Relaxed structures: Ru2NiCu

In Ru2NiCu, every Cu atom was replaced by Co or Ag. Each began in the structure of Ru2NiCu, and the atoms and the lattice relaxed within its symmetry.

Ru2NiAg (R-3m), held on the lattice of Ru2NiCu, relaxed in PBEsol (VASP):
{"group": "R-3m", "cell": {"a": 2.599, "c": 25.264}, "sites": [["Ag", "3a", 0, 0, 0], ["Ni", "3b", 0, 0, 0.5], ["Ru", "6c", 0, 0, 0.2433]]}
